Cu4Ge2Se3S3 (Pm)

This crystal was built from Cu2GeSe3 (Imm2) by making a 1 + 1 superlattice of Se and S (001) planes, then rearranging the Cu and Ge atoms into a pattern of space group Pm.

Method
Structure relaxed by r2SCAN in the program VASP. Relaxed separately: PBEsol (GPAW).

Computing times, on virtual CPUs of a shared Intel Xeon server
Method | k-points | One run
r2SCAN (VASP) | 8×6×3 | not given
PBEsol (GPAW) | 8×6×3 | 97 s on 8 CPUs
SCAN (GPAW) | 8×6×3 | 5.2 min on 8 CPUs
OFR2 (VASP) | 8×6×3 | not given
HSE06 (VASP) | 8×6×4 | not given
One run is the wall time to compute the 12-atom cell from scratch, at fixed geometry with those k-points, plus any analysis of its bands, orbitals and charges, which differs between methods. HSE06 (VASP) takes its exact exchange from every second k-point along each axis.

An atom moved by 1.2 Å as the cell relaxed, so its bonds may not be those that it was built with. The cell's proportions changed by 27% as it relaxed. A machine-learned potential finds that this structure, once disturbed, distorts and gains at least 7 meV per atom. The formation energy's elemental references include the S8 molecule. Optical values are for the mean permittivity over polarisations, from direct transitions, broadened by 0.1 eV or more, and lack excitons, local fields and phonons. They have a k-mesh of their own (12×8×4), which can leave them a few per cent off. Free electrons have Gaussian fillings of 0.2 eV here, and an assumed damping of 0.1 eV. In tests on known metals, the reflectance of orange or red light was typically 5 points off, but up to 30 in coloured ones such as copper and gold.

Properties
Method | Formation energy (eV/atom) | Volume per atom (Å³) | Reflectance at 589 nm (%) | Refractive index at 589 nm
r2SCAN | −0.226 | 21.37 | 9.3 | 1.12
PBEsol | −0.176 | 20.63 | 10.9 | 1.65

It has no band gap in r2SCAN, and the states at the Fermi level are mainly Cu d and Se p. It has none in HSE06 either.

Stability
At 0 K, the machine-learned potential PET-OMAD-S finds a vibration that is very soft or unstable. In r2SCAN another ordering, of space group Pmm2, lies 127 meV/atom lower.

Structure
data_Cu4Ge2Se3S3
_symmetry_space_group_name_H-M 'Pm'
_symmetry_Int_Tables_number 6
_cell_length_a 5.332
_cell_length_b 3.662
_cell_length_c 13.35
_cell_angle_alpha 90
_cell_angle_beta 100.33
_cell_angle_gamma 90
loop_
_atom_site_label
_atom_site_fract_x
_atom_site_fract_y
_atom_site_fract_z
Cu1 0.5702 0.5 0.1335
Cu2 0.9273 0 0.7049
Cu3 0.4327 0.5 0.8433
Ge1 0.2066 0 0.2977
Cu4 0.0369 0 0.9918
Ge2 0.3461 0.5 0.5319
S1 0.0805 0 0.5584
Se1 0.7634 0.5 0.9895
S2 0.2065 0 0.8497
Se2 0.8906 0.5 0.2841
S3 0.3274 0 0.1357
Se3 0.6431 0.5 0.7023